Cubic YRhPdIn from first principles

This crystal was modelled from YPtPdIn (F-43m) by replacing Pt by Rh.

Method
r2SCAN: meta-GGA DFT (our DFT code), gave the structure
HSE06: hybrid DFT (our DFT code), relaxed for itself

Computing times, on virtual CPUs of a shared AMD EPYC server
Method | k-points | One run
r2SCAN (our DFT code) | 10×10×10 | 29 s on 1 CPU
r2SCAN (VASP) | 10×10×10 | not given
LAK (VASP) | 10×10×10 | not given
HSE06 (our DFT code) | 8×8×8 | 42 s on 4 CPUs
PBEsol+DMFT (w2dynamics) | 16×16×16 | not given
One run is the wall time to compute the 4-atom cell from scratch, at fixed geometry with those k-points, plus any analysis of its bands, orbitals and charges, which differs between methods. DMFT's k-points and times are for primitive cells, which can have fewer atoms, and one run covers its bands and all the iterations of its loop.

The plasma energy is the unscreened one, from the bands' slopes on the Fermi surface, which was sampled on a fine grid of its own, and not on the k-mesh. It is not the plasmon's energy, which is shifted by transitions between bands. Among metals that have been measured, Drude fits to optical data mostly come within 10% of such values for simple and noble metals. They are up to about 40% lower for transition metals and their compounds, and lower still for strongly correlated ones. The product ρλ of resistivity and mean free path follows from the Fermi surface alone, which was sampled on a fine grid of its own, and not on the k-mesh. It assumes one mean free path λ for all electrons, and gives neither ρ nor λ by itself. The smaller it is, the less resistivity a thin film's or wire's surfaces add. As a guide to real films it is rough: among metals that have been measured, fits to resistivity against thickness match it for some, and are larger for most, at times tenfold. HSE06 tends to make a metal's bands too wide and its moments too large, so a GGA is often nearer to measurement.

Structure
The crystal is cubic (F-43m). Its primitive cell in extended XYZ format, in Å:
4
Lattice="0 3.3398 3.3398 3.3398 0 3.3398 3.3398 3.3398 0" pbc="T T T"
Y 0 0 0
Pd 5.01 5.01 5.01
In 3.34 3.34 3.34
Rh 1.67 1.67 1.67

Properties
Method | Formation energy (eV/atom) | Volume per atom (Å³) | Drude plasma energy (mean over directions), in eV | Resistivity times mean free path, ρλ (mean over directions), in 10⁻¹⁶ Ω m²
r2SCAN | −0.810 | 18.63 | 5.42 | 10.2
HSE06 | −0.940 | 18.63 | n/a | n/a

It has no band gap in r2SCAN. It has none in HSE06 either. Dynamical mean-field theory (PBEsol+DMFT in w2dynamics; U = 5.1 eV and J = 0.7 eV on Pd d; U = 4.5 eV and J = 0.67 eV on Rh d) describes the paramagnet at 600 K. Such results depend on U and J. The paramagnet is a Fermi liquid. It has a mass enhancement of 1.1 and no large unscreened d moment.

Stability
At 0 K, r2SCAN finds no imaginary vibration at the zone centre, though HSE06 finds it unstable against strain.